Relaxed structures: V2CrCo9

In V2CrCo9, every Co atom was replaced by Fe, Ru, Rh or Ir. Each began in the structure of V2CrCo9, and the atoms and the lattice relaxed within its symmetry.

V2CrCo9 (P4/mmm), relaxed in PBEsol:
{"group": "P4/mmm", "cell": {"a": 3.455, "c": 10.372}, "sites": [["Co", "1c", 0.5, 0.5, 0], ["Co", "2e", 0, 0.5, 0.5], ["Co", "2h", 0.5, 0.5, 0.3318], ["Co", "4i", 0, 0.5, 0.1626], ["Cr", "1a", 0, 0, 0], ["V", "2g", 0, 0, 0.334]]}

V2CrCo9 (P4/mmm), relaxed in HSE12:
{"group": "P4/mmm", "cell": {"a": 3.437, "c": 10.315}, "sites": [["Co", "1c", 0.5, 0.5, 0], ["Co", "2e", 0, 0.5, 0.5], ["Co", "2h", 0.5, 0.5, 0.3325], ["Co", "4i", 0, 0.5, 0.164], ["Cr", "1a", 0, 0, 0], ["V", "2g", 0, 0, 0.333]]}

V2CrCo9 (P4/mmm), relaxed in HSE06:
{"group": "P4/mmm", "cell": {"a": 3.446, "c": 10.339}, "sites": [["Co", "1c", 0.5, 0.5, 0], ["Co", "2e", 0, 0.5, 0.5], ["Co", "2h", 0.5, 0.5, 0.3321], ["Co", "4i", 0, 0.5, 0.1634], ["Cr", "1a", 0, 0, 0], ["V", "2g", 0, 0, 0.3334]]}

V2CrFe9 (P4/mmm), spin-polarized, relaxed in PBEsol (doubtful):
{"group": "P4/mmm", "cell": {"a": 3.482, "c": 10.507}, "sites": [["Cr", "1a", 0, 0, 0], ["Fe", "1c", 0.5, 0.5, 0], ["Fe", "2e", 0, 0.5, 0.5], ["Fe", "2h", 0.5, 0.5, 0.3324], ["Fe", "4i", 0, 0.5, 0.1623], ["V", "2g", 0, 0, 0.3356]]}

V2CrRu9 (P4/mmm), relaxed in PBEsol:
{"group": "P4/mmm", "cell": {"a": 3.746, "c": 11.253}, "sites": [["Cr", "1a", 0, 0, 0], ["Ru", "1c", 0.5, 0.5, 0], ["Ru", "2e", 0, 0.5, 0.5], ["Ru", "2h", 0.5, 0.5, 0.3319], ["Ru", "4i", 0, 0.5, 0.1629], ["V", "2g", 0, 0, 0.3347]]}

V2CrRu9 (P4/mmm), relaxed in HSE06:
{"group": "P4/mmm", "cell": {"a": 3.738, "c": 11.233}, "sites": [["Cr", "1a", 0, 0, 0], ["Ru", "1c", 0.5, 0.5, 0], ["Ru", "2e", 0, 0.5, 0.5], ["Ru", "2h", 0.5, 0.5, 0.3313], ["Ru", "4i", 0, 0.5, 0.1619], ["V", "2g", 0, 0, 0.3357]]}

V2CrRh9 (P4/mmm), spin-polarized, relaxed in PBEsol:
{"group": "P4/mmm", "cell": {"a": 3.749, "c": 11.256}, "sites": [["Cr", "1a", 0, 0, 0], ["Rh", "1c", 0.5, 0.5, 0], ["Rh", "2e", 0, 0.5, 0.5], ["Rh", "2h", 0.5, 0.5, 0.333], ["Rh", "4i", 0, 0.5, 0.1663], ["V", "2g", 0, 0, 0.3328]]}

V2CrRh9 (P4/mmm), spin-polarized, relaxed in HSE06 (doubtful):
{"group": "P4/mmm", "cell": {"a": 3.779, "c": 11.282}, "sites": [["Cr", "1a", 0, 0, 0], ["Rh", "1c", 0.5, 0.5, 0], ["Rh", "2e", 0, 0.5, 0.5], ["Rh", "2h", 0.5, 0.5, 0.336], ["Rh", "4i", 0, 0.5, 0.1726], ["V", "2g", 0, 0, 0.3292]]}

V2CrIr9 (P4/mmm), spin-polarized, relaxed in PBEsol:
{"group": "P4/mmm", "cell": {"a": 3.788, "c": 11.367}, "sites": [["Cr", "1a", 0, 0, 0], ["Ir", "1c", 0.5, 0.5, 0], ["Ir", "2e", 0, 0.5, 0.5], ["Ir", "2h", 0.5, 0.5, 0.333], ["Ir", "4i", 0, 0.5, 0.166], ["V", "2g", 0, 0, 0.3327]]}

V2CrIr9 (P4/mmm), spin-polarized, relaxed in HSE12:
{"group": "P4/mmm", "cell": {"a": 3.8, "c": 11.353}, "sites": [["Cr", "1a", 0, 0, 0], ["Ir", "1c", 0.5, 0.5, 0], ["Ir", "2e", 0, 0.5, 0.5], ["Ir", "2h", 0.5, 0.5, 0.3345], ["Ir", "4i", 0, 0.5, 0.1702], ["V", "2g", 0, 0, 0.3304]]}

V2CrIr9 (P4/mmm), spin-polarized, relaxed in HSE06:
{"group": "P4/mmm", "cell": {"a": 3.801, "c": 11.372}, "sites": [["Cr", "1a", 0, 0, 0], ["Ir", "1c", 0.5, 0.5, 0], ["Ir", "2e", 0, 0.5, 0.5], ["Ir", "2h", 0.5, 0.5, 0.3345], ["Ir", "4i", 0, 0.5, 0.1701], ["V", "2g", 0, 0, 0.3305]]}

V2CrRh9 (P4/mmm), held on the lattice of V2CrCo9, spin-polarized, relaxed in r2SCAN:
{"group": "P4/mmm", "cell": {"a": 3.464, "c": 10.4}, "sites": [["Cr", "1a", 0, 0, 0], ["Rh", "1c", 0.5, 0.5, 0], ["Rh", "2e", 0, 0.5, 0.5], ["Rh", "2h", 0.5, 0.5, 0.3329], ["Rh", "4i", 0, 0.5, 0.1661], ["V", "2g", 0, 0, 0.3329]]}

V2CrRh9 (P4/mmm), held on the lattice of V2CrCo9, spin-polarized, relaxed in PBEsol:
{"group": "P4/mmm", "cell": {"a": 3.455, "c": 10.372}, "sites": [["Cr", "1a", 0, 0, 0], ["Rh", "1c", 0.5, 0.5, 0], ["Rh", "2e", 0, 0.5, 0.5], ["Rh", "2h", 0.5, 0.5, 0.3326], ["Rh", "4i", 0, 0.5, 0.1653], ["V", "2g", 0, 0, 0.3334]]}

V2CrRh9 (P4/mmm), held on the lattice of V2CrCo9, spin-polarized, relaxed in HSE06:
{"group": "P4/mmm", "cell": {"a": 3.446, "c": 10.339}, "sites": [["Cr", "1a", 0, 0, 0], ["Rh", "1c", 0.5, 0.5, 0], ["Rh", "2e", 0, 0.5, 0.5], ["Rh", "2h", 0.5, 0.5, 0.3333], ["Rh", "4i", 0, 0.5, 0.1672], ["V", "2g", 0, 0, 0.3325]]}
